Relaxed structures: ZrCuAl2

In ZrCuAl2, one Al atom in 16 was replaced by Zn or Ga. All runs used one cell of 32 atoms, in which the atoms and the lattice relaxed.

ZrCuAl2 (P4/mmm), relaxed in PBEsol:
{"group": "P4/mmm", "cell": {"a": 4.027, "c": 3.936}, "sites": [["Al", "2e", 0, 0.5, 0.5], ["Cu", "1c", 0.5, 0.5, 0], ["Zr", "1a", 0, 0, 0]]}

ZrCuAl2 (P4/mmm), relaxed in r2SCAN+D3(BJ)-ATM:
{"group": "P4/mmm", "cell": {"a": 4.029, "c": 3.948}, "sites": [["Al", "2e", 0, 0.5, 0.5], ["Cu", "1c", 0.5, 0.5, 0], ["Zr", "1a", 0, 0, 0]]}

Zn substituting for Al in ZrCuAl2 (P4/mmm), 1 in 16, relaxed in r2SCAN:
{"group": "Immm", "cell": {"a": 8.081, "b": 8.081, "c": 15.874}, "sites": [["Al", "2b", 0, 0.5, 0.5], ["Al", "2c", 0, 0, 0.5], ["Al", "2d", 0, 0.5, 0], ["Al", "4i", 0, 0, 0.2498], ["Al", "4j", 0, 0.5, 0.2498], ["Al", "8k", 0.25, 0.25, 0.25], ["Al", "8n", 0.2461, 0.2485, 0], ["Cu", "8l", 0, 0.2506, 0.3747], ["Cu", "8l", 0, 0.2508, 0.1267], ["Zn", "2a", 0, 0, 0], ["Zr", "8m", 0.2498, 0, 0.3754], ["Zr", "8m", 0.2499, 0.5, 0.3748]]}

Zn substituting for Al in ZrCuAl2 (P4/mmm), 1 in 16, relaxed in PBEsol:
{"group": "Immm", "cell": {"a": 8.044, "b": 8.047, "c": 15.753}, "sites": [["Al", "2b", 0, 0.5, 0.5], ["Al", "2c", 0, 0, 0.5], ["Al", "2d", 0, 0.5, 0], ["Al", "4i", 0, 0, 0.2498], ["Al", "4j", 0, 0.5, 0.2497], ["Al", "8k", 0.25, 0.25, 0.25], ["Al", "8n", 0.2454, 0.2482, 0], ["Cu", "8l", 0, 0.2505, 0.1264], ["Cu", "8l", 0, 0.2506, 0.3748], ["Zn", "2a", 0, 0, 0], ["Zr", "8m", 0.2498, 0, 0.3754], ["Zr", "8m", 0.25, 0.5, 0.3748]]}

Zn substituting for Al in ZrCuAl2 (P4/mmm), 1 in 16, relaxed in r2SCAN+D3(BJ)-ATM:
{"group": "Immm", "cell": {"a": 8.049, "b": 8.049, "c": 15.81}, "sites": [["Al", "2a", 0, 0, 0], ["Al", "2b", 0, 0.5, 0.5], ["Al", "2c", 0, 0, 0.5], ["Al", "4i", 0, 0, 0.2502], ["Al", "4j", 0, 0.5, 0.2498], ["Al", "8k", 0.25, 0.25, 0.25], ["Al", "8n", 0.2484, 0.2539, 0], ["Cu", "8m", 0.2493, 0, 0.3734], ["Cu", "8m", 0.2494, 0, 0.1252], ["Zn", "2d", 0, 0.5, 0], ["Zr", "8l", 0, 0.25, 0.1252], ["Zr", "8l", 0, 0.2502, 0.3754]]}

Ga substituting for Al in ZrCuAl2 (P4/mmm), 1 in 16, relaxed in r2SCAN:
{"group": "Immm", "cell": {"a": 8.071, "b": 8.1, "c": 15.862}, "sites": [["Al", "2b", 0, 0.5, 0.5], ["Al", "2c", 0, 0, 0.5], ["Al", "2d", 0, 0.5, 0], ["Al", "4i", 0, 0, 0.2505], ["Al", "4j", 0, 0.5, 0.2511], ["Al", "8k", 0.25, 0.25, 0.25], ["Al", "8n", 0.2491, 0.249, 0.5], ["Cu", "8l", 0, 0.2509, 0.3748], ["Cu", "8l", 0, 0.2532, 0.1275], ["Ga", "2a", 0, 0, 0], ["Zr", "8m", 0.2473, 0, 0.1243], ["Zr", "8m", 0.25, 0.5, 0.125]]}

Ga substituting for Al in ZrCuAl2 (P4/mmm), 1 in 16, relaxed in PBEsol:
{"group": "Immm", "cell": {"a": 8.035, "b": 8.064, "c": 15.742}, "sites": [["Al", "2a", 0, 0, 0], ["Al", "2c", 0, 0, 0.5], ["Al", "2d", 0, 0.5, 0], ["Al", "4i", 0, 0, 0.249], ["Al", "4j", 0, 0.5, 0.2495], ["Al", "8k", 0.25, 0.25, 0.25], ["Al", "8n", 0.2497, 0.2508, 0], ["Cu", "8l", 0, 0.2471, 0.373], ["Cu", "8l", 0, 0.2492, 0.1252], ["Ga", "2b", 0, 0.5, 0.5], ["Zr", "8m", 0.2473, 0.5, 0.3757], ["Zr", "8m", 0.25, 0, 0.375]]}

Ga substituting for Al in ZrCuAl2 (P4/mmm), 1 in 16, relaxed in r2SCAN+D3(BJ)-ATM:
{"group": "Immm", "cell": {"a": 8.04, "b": 8.069, "c": 15.793}, "sites": [["Al", "2a", 0, 0, 0], ["Al", "2c", 0, 0, 0.5], ["Al", "2d", 0, 0.5, 0], ["Al", "4i", 0, 0, 0.249], ["Al", "4j", 0, 0.5, 0.2495], ["Al", "8k", 0.25, 0.25, 0.25], ["Al", "8n", 0.2492, 0.2509, 0], ["Cu", "8l", 0, 0.2469, 0.3726], ["Cu", "8l", 0, 0.2491, 0.1252], ["Ga", "2b", 0, 0.5, 0.5], ["Zr", "8m", 0.2474, 0.5, 0.3757], ["Zr", "8m", 0.25, 0, 0.375]]}
